Relaxed structures: Na3Ca2TaO6

In Na3Ca2TaO6, one O atom in 12 (site 1 of 2) was replaced by N, S or Cl. All runs used one cell of 24 atoms, in which the atoms and the lattice relaxed.

N substituting for O (site 1 of 2) in Na3Ca2TaO6 (Fddd), 1 in 12, spin-polarized, relaxed in HSE06:
24
Lattice="3.3178 4.7382 0.0169 -3.3178 4.7382 -0.0169 3.3678 0 9.8677" pbc="T T T"
O 0 2.003 0
Na 0 4.725 0
O 0 7.467 0
Ta 0 9.472 0
O 1.892 4.692 1.445
O -1.91 4.775 1.423
Ca 1.658 2.356 1.595
Na 1.656 7.119 1.699
Na 0.044 4.715 3.189
Ca 3.291 4.766 3.328
O 0.259 2.364 3.478
O -0.244 7.101 3.479
N 1.684 0.303 4.934
Ta 1.684 2.391 4.934
O 1.684 4.408 4.934
Na 1.684 7.171 4.934
O 3.109 2.364 6.389
O 3.612 7.101 6.389
Ca 0.077 4.766 6.54
Na 3.323 4.715 6.679
Na 1.712 7.119 8.169
Ca 1.71 2.356 8.272
O 1.476 4.692 8.423
O 5.277 4.775 8.444

N substituting for O (site 1 of 2) in Na3Ca2TaO6 (Fddd), 1 in 12, spin-polarized, relaxed in PBEsol:
24
Lattice="3.3069 4.7112 0.0145 -3.3069 4.7112 -0.0145 3.3498 0 9.8215" pbc="T T T"
O 0 2.007 0
Na 0 4.705 0
O 0 7.405 0
Ta 0 9.416 0
O -1.897 4.75 1.43
O 1.88 4.662 1.446
Ca 1.649 2.343 1.585
Na 1.653 7.078 1.701
Na 0.039 4.687 3.169
Ca 3.278 4.738 3.315
O 0.247 2.348 3.45
O -0.236 7.064 3.452
N 1.675 0.309 4.911
Ta 1.675 2.363 4.911
O 1.675 4.403 4.911
Na 1.675 7.118 4.911
O 3.103 2.348 6.372
O 3.586 7.064 6.37
Ca 0.072 4.738 6.506
Na 3.311 4.687 6.652
Na 1.697 7.078 8.121
Ca 1.701 2.343 8.236
O 1.47 4.662 8.375
O 5.247 4.75 8.391

N substituting for O (site 1 of 2) in Na3Ca2TaO6 (Fddd), 1 in 12, spin-polarized, relaxed in r2SCAN:
24
Lattice="3.309 4.723 0.0154 -3.309 4.723 -0.0154 3.3546 0 9.8605" pbc="T T T"
O 0 2.008 0
Na 0 4.713 0
O 0 7.43 0
Ta 0 9.441 0
O 1.878 4.683 1.446
O -1.897 4.754 1.429
Ca 1.652 2.349 1.593
Na 1.653 7.095 1.707
Na 0.037 4.701 3.181
Ca 3.279 4.749 3.324
O 0.247 2.362 3.47
O -0.235 7.076 3.473
N 1.677 0.301 4.93
Ta 1.677 2.378 4.93
O 1.677 4.41 4.93
Na 1.677 7.132 4.93
O 3.107 2.362 6.39
O 3.59 7.076 6.388
Ca 0.075 4.749 6.537
Na 3.318 4.701 6.68
Na 1.702 7.095 8.154
Ca 1.703 2.349 8.267
O 1.477 4.683 8.414
O 5.251 4.754 8.431

N substituting for O (site 1 of 2) in Na3Ca2TaO6 (Fddd), 1 in 12, spin-polarized, relaxed in r2SCAN+rVV10:
24
Lattice="3.2943 4.7022 0.0146 -3.2943 4.7022 -0.0146 3.3373 0 9.8304" pbc="T T T"
O 0 2.006 0
Na 0 4.692 0
O 0 7.391 0
Ta 0 9.399 0
O -1.883 4.73 1.429
O 1.864 4.666 1.443
Ca 1.645 2.339 1.588
Na 1.646 7.064 1.709
Na 0.033 4.681 3.163
Ca 3.263 4.728 3.312
O 0.24 2.354 3.457
O -0.229 7.043 3.46
N 1.669 0.294 4.915
Ta 1.669 2.368 4.915
O 1.669 4.399 4.915
Na 1.669 7.093 4.915
O 3.097 2.354 6.374
O 3.566 7.043 6.371
Ca 0.074 4.728 6.518
Na 3.305 4.681 6.667
Na 1.692 7.064 8.121
Ca 1.693 2.339 8.242
O 1.473 4.666 8.387
O 5.22 4.73 8.402

S substituting for O (site 1 of 2) in Na3Ca2TaO6 (Fddd), 1 in 12, relaxed in HSE06:
24
Lattice="3.4162 4.7871 0.091 -3.4162 4.7871 -0.091 3.6867 0 10.0913" pbc="T T T"
Ta 0 0.051 0
O 0 2.068 0
Na 0 4.708 0
O 0 7.606 0
O -1.993 4.873 1.318
O 1.975 4.77 1.519
Ca 1.752 2.379 1.667
Na 1.664 7.256 1.7
Na 0.245 4.793 3.183
Ca 3.416 4.813 3.348
O -0.216 7.255 3.466
O 0.445 2.327 3.607
Ta 1.843 2.51 5.046
O 1.843 4.461 5.046
Na 1.843 6.998 5.046
S 1.843 9.555 5.046
O 3.242 2.327 6.484
O 3.903 7.255 6.625
Ca 0.27 4.813 6.744
Na 3.441 4.793 6.909
Ca 1.935 2.379 8.424
Na 2.022 7.256 8.391
O 1.712 4.77 8.573
O 5.68 4.873 8.773

S substituting for O (site 1 of 2) in Na3Ca2TaO6 (Fddd), 1 in 12, relaxed in PBEsol:
24
Lattice="3.3946 4.7617 0.075 -3.3946 4.7617 -0.075 3.6177 0 10.025" pbc="T T T"
Ta 0 0.041 0
O 0 2.063 0
Na 0 4.71 0
O 0 7.542 0
O -1.975 4.845 1.345
O 1.945 4.736 1.498
Ca 1.73 2.366 1.647
Na 1.666 7.219 1.709
Na 0.202 4.765 3.142
Ca 3.369 4.79 3.315
O -0.225 7.22 3.447
O 0.407 2.318 3.566
Ta 1.809 2.495 5.012
O 1.809 4.455 5.012
Na 1.809 6.952 5.012
S 1.809 9.506 5.012
O 3.211 2.318 6.459
O 3.843 7.22 6.578
Ca 0.249 4.79 6.71
Na 3.416 4.765 6.883
Na 1.952 7.219 8.316
Ca 1.887 2.366 8.378
O 1.672 4.736 8.527
O 5.593 4.845 8.68

S substituting for O (site 1 of 2) in Na3Ca2TaO6 (Fddd), 1 in 12, relaxed in r2SCAN:
24
Lattice="3.4001 4.7735 0.0772 -3.4001 4.7735 -0.0772 3.6291 0 10.0666" pbc="T T T"
Ta 0 0.043 0
O 0 2.066 0
Na 0 4.716 0
O 0 7.567 0
O -1.978 4.849 1.341
O 1.947 4.758 1.501
Ca 1.734 2.372 1.653
Na 1.665 7.235 1.713
Na 0.209 4.777 3.156
Ca 3.375 4.804 3.329
O -0.221 7.231 3.465
O 0.41 2.332 3.585
Ta 1.815 2.501 5.033
O 1.815 4.459 5.033
Na 1.815 6.968 5.033
S 1.815 9.529 5.033
O 3.219 2.332 6.481
O 3.85 7.231 6.601
Ca 0.254 4.804 6.737
Na 3.42 4.777 6.911
Ca 1.895 2.372 8.413
Na 1.964 7.235 8.354
O 1.682 4.758 8.566
O 5.607 4.849 8.725

S substituting for O (site 1 of 2) in Na3Ca2TaO6 (Fddd), 1 in 12, relaxed in r2SCAN+rVV10:
24
Lattice="3.3789 4.7535 0.0692 -3.3789 4.7535 -0.0692 3.5839 0 10.0253" pbc="T T T"
Ta 0 0.039 0
O 0 2.059 0
Na 0 4.707 0
O 0 7.526 0
O -1.96 4.823 1.351
O 1.922 4.739 1.486
Ca 1.719 2.362 1.641
Na 1.661 7.206 1.721
Na 0.184 4.757 3.127
Ca 3.338 4.787 3.31
O -0.221 7.197 3.455
O 0.388 2.329 3.562
Ta 1.792 2.489 5.013
O 1.792 4.447 5.013
Na 1.792 6.931 5.013
S 1.792 9.486 5.013
O 3.196 2.329 6.463
O 3.805 7.197 6.57
Ca 0.246 4.787 6.716
Na 3.4 4.757 6.898
Na 1.923 7.206 8.304
Ca 1.865 2.362 8.384
O 1.662 4.739 8.539
O 5.544 4.823 8.674

Cl substituting for O (site 1 of 2) in Na3Ca2TaO6 (Fddd), 1 in 12, spin-polarized, relaxed in HSE06:
24
Lattice="3.3789 4.7896 0.0664 -3.3789 4.7896 -0.0664 3.5755 0 10.0795" pbc="T T T"
Ta 0 0.039 0
O 0 2.051 0
Na 0 4.697 0
O 0 7.615 0
O -1.969 4.868 1.367
O 1.925 4.764 1.482
Ca 1.732 2.37 1.66
Na 1.637 7.25 1.7
Na 0.203 4.88 3.152
Ca 3.299 4.769 3.305
O -0.144 7.261 3.395
O 0.412 2.305 3.615
Ta 1.788 2.57 5.04
O 1.788 4.594 5.04
Na 1.788 6.937 5.04
Cl 1.788 9.513 5.04
O 3.163 2.305 6.464
O 3.719 7.261 6.685
Ca 0.277 4.769 6.775
Na 3.372 4.88 6.928
Ca 1.844 2.37 8.419
Na 1.939 7.25 8.38
O 1.651 4.764 8.597
O 5.544 4.868 8.712

Cl substituting for O (site 1 of 2) in Na3Ca2TaO6 (Fddd), 1 in 12, spin-polarized, relaxed in PBEsol:
24
Lattice="3.3663 4.7724 0.0504 -3.3663 4.7724 -0.0504 3.5159 0 10.0021" pbc="T T T"
Ta 0 0.025 0
O 0 2.044 0
Na 0 4.719 0
O 0 7.556 0
O -1.947 4.846 1.401
O 1.893 4.736 1.47
Ca 1.707 2.364 1.627
Na 1.639 7.217 1.686
Na 0.135 4.828 3.077
Ca 3.272 4.77 3.248
O -0.19 7.244 3.427
O 0.377 2.302 3.586
Ta 1.758 2.597 5.001
O 1.758 4.568 5.001
Na 1.758 6.918 5.001
Cl 1.758 9.497 5.001
O 3.139 2.302 6.416
O 3.706 7.244 6.575
Ca 0.244 4.77 6.754
Na 3.381 4.828 6.925
Na 1.877 7.217 8.317
Ca 1.809 2.364 8.375
O 1.623 4.736 8.532
O 5.463 4.846 8.601

Cl substituting for O (site 1 of 2) in Na3Ca2TaO6 (Fddd), 1 in 12, spin-polarized, relaxed in r2SCAN:
24
Lattice="3.365 4.7764 0.0548 -3.365 4.7764 -0.0548 3.5267 0 10.0536" pbc="T T T"
Ta 0 0.032 0
O 0 2.05 0
Na 0 4.704 0
O 0 7.575 0
O -1.954 4.845 1.387
O 1.901 4.753 1.469
Ca 1.717 2.364 1.648
Na 1.637 7.227 1.708
Na 0.168 4.852 3.128
Ca 3.267 4.761 3.29
O -0.15 7.236 3.398
O 0.384 2.314 3.598
Ta 1.763 2.573 5.027
O 1.763 4.595 5.027
Na 1.763 6.918 5.027
Cl 1.763 9.484 5.027
O 3.143 2.314 6.456
O 3.677 7.236 6.656
Ca 0.26 4.761 6.764
Na 3.359 4.852 6.925
Na 1.89 7.227 8.346
Ca 1.81 2.364 8.406
O 1.625 4.753 8.585
O 5.481 4.845 8.666

Cl substituting for O (site 1 of 2) in Na3Ca2TaO6 (Fddd), 1 in 12, spin-polarized, relaxed in r2SCAN+rVV10:
24
Lattice="3.3449 4.7565 0.0467 -3.3449 4.7565 -0.0467 3.482 0 10.011" pbc="T T T"
Ta 0 0.026 0
O 0 2.043 0
Na 0 4.696 0
O 0 7.532 0
O -1.937 4.818 1.398
O 1.878 4.733 1.454
Ca 1.703 2.353 1.635
Na 1.634 7.196 1.713
Na 0.143 4.822 3.102
Ca 3.233 4.746 3.271
O -0.152 7.205 3.391
O 0.361 2.314 3.574
Ta 1.741 2.563 5.006
O 1.741 4.582 5.006
Na 1.741 6.891 5.006
Cl 1.741 9.448 5.006
O 3.121 2.314 6.437
O 3.634 7.205 6.62
Ca 0.249 4.746 6.74
Na 3.339 4.822 6.909
Na 1.848 7.196 8.298
Ca 1.779 2.353 8.376
O 1.604 4.733 8.557
O 5.419 4.818 8.613
